Relaxed structures: Ga6P5As

Biaxial strain was applied to Ga6P5As in the (0001) plane. Positive strain is tensile. The atoms and the rest of the lattice relaxed, so that the only stress is the imposed one.

Ga6P5As (P3m1), -1% biaxial strain in the (0001) plane, relaxed in PBE (Quantum ESPRESSO):
{"group": "P3m1", "cell": {"a": 3.873, "c": 19.412}, "sites": [["As", "1a", 0, 0, 0.4574], ["Ga", "1a", 0, 0, 0.3295], ["Ga", "1a", 0, 0, 0.6696], ["Ga", "1a", 0, 0, 0.9996], ["Ga", "1c", "2/3", "1/3", 0.1647], ["Ga", "1c", "2/3", "1/3", 0.5049], ["Ga", "1c", "2/3", "1/3", 0.8346], ["P", "1a", 0, 0, 0.123], ["P", "1a", 0, 0, 0.7929], ["P", "1c", "2/3", "1/3", 0.2881], ["P", "1c", "2/3", "1/3", 0.6279], ["P", "1c", "2/3", "1/3", 0.9579]]}

Ga6P5As (P3m1), +1% biaxial strain in the (0001) plane, relaxed in PBE (Quantum ESPRESSO):
{"group": "P3m1", "cell": {"a": 3.951, "c": 19.276}, "sites": [["As", "1a", 0, 0, 0.4582], ["Ga", "1a", 0, 0, 0.329], ["Ga", "1a", 0, 0, 0.6689], ["Ga", "1a", 0, 0, 0.9991], ["Ga", "1c", "2/3", "1/3", 0.1642], ["Ga", "1c", "2/3", "1/3", 0.5042], ["Ga", "1c", "2/3", "1/3", 0.834], ["P", "1a", 0, 0, 0.1236], ["P", "1a", 0, 0, 0.7934], ["P", "1c", "2/3", "1/3", 0.2887], ["P", "1c", "2/3", "1/3", 0.6284], ["P", "1c", "2/3", "1/3", 0.9585]]}

Ga6P5As (P3m1), +2% biaxial strain in the (0001) plane, relaxed in PBE (Quantum ESPRESSO):
{"group": "P3m1", "cell": {"a": 3.99, "c": 19.214}, "sites": [["As", "1a", 0, 0, 0.4585], ["Ga", "1a", 0, 0, 0.3288], ["Ga", "1a", 0, 0, 0.6687], ["Ga", "1a", 0, 0, 0.9988], ["Ga", "1c", "2/3", "1/3", 0.1639], ["Ga", "1c", "2/3", "1/3", 0.5038], ["Ga", "1c", "2/3", "1/3", 0.8337], ["P", "1a", 0, 0, 0.1238], ["P", "1a", 0, 0, 0.7937], ["P", "1c", "2/3", "1/3", 0.289], ["P", "1c", "2/3", "1/3", 0.6286], ["P", "1c", "2/3", "1/3", 0.9587]]}

Ga6P5As (P3m1), +2% biaxial strain in the (0001) plane, other dimensions held, relaxed in PBE (Quantum ESPRESSO):
{"group": "P3m1", "cell": {"a": 3.99, "c": 19.342}, "sites": [["As", "1a", 0, 0, 0.4584], ["Ga", "1a", 0, 0, 0.3289], ["Ga", "1a", 0, 0, 0.6688], ["Ga", "1a", 0, 0, 0.999], ["Ga", "1c", "2/3", "1/3", 0.164], ["Ga", "1c", "2/3", "1/3", 0.504], ["Ga", "1c", "2/3", "1/3", 0.8339], ["P", "1a", 0, 0, 0.1237], ["P", "1a", 0, 0, 0.7935], ["P", "1c", "2/3", "1/3", 0.2888], ["P", "1c", "2/3", "1/3", 0.6284], ["P", "1c", "2/3", "1/3", 0.9586]]}
